Orthorhombic Zn3O2Se from first principles

Zn3O2Se was built from Zn3O2S (Imm2; itself made from ZnO by substitution) by replacing S by Se.

How was it computed?
We optimised the atoms and lattice with plane-wave PBE in GPAW, keeping the symmetry. For comparison we relaxed it with the machine-learned potential MACE-MPA-0.

Computing times, on virtual CPUs of a shared server
Method | k-points | One run
PBE (GPAW) | 10×10×10 | 6.1 min on 8 CPUs
MACE-MPA-0 | n/a | under 1 s on 1 CPU
One run is the wall time to compute the 6-atom cell from scratch, at fixed geometry with those k-points, plus any analysis of its bands, orbitals and charges, which differs between methods.

Where are the atoms?
The crystal is orthorhombic (Imm2). Its primitive cell in JSON:
{"lattice_angstrom": [[-3.539, 0.0, 0.0], [0.0, 0.0, -4.8891], [1.7695, -5.3109, -2.4445]], "species": ["O", "O", "Se", "Zn", "Zn", "Zn"], "fractional": [[0.1739, 0.5763, 0.3477], [0.8261, 0.924, 0.6523], [0.5, 0.2561, 0.0], [0.0, 0.9164, 0.0], [0.6912, 0.3474, 0.3825], [0.3088, 0.7298, 0.6175]]}

What is known of its stability?
At 0 K, MACE-MPA-0 finds no imaginary vibration in a supercell of 24 atoms.

What does the calculation predict?
Property | PBE | MACE-MPA-0
Formation energy (eV/atom) | −1.078 | −1.181
Volume per atom (Å³) | 15.32 | 15.28
Bulk modulus (GPa) | n/a | 94

It has no band gap in PBE.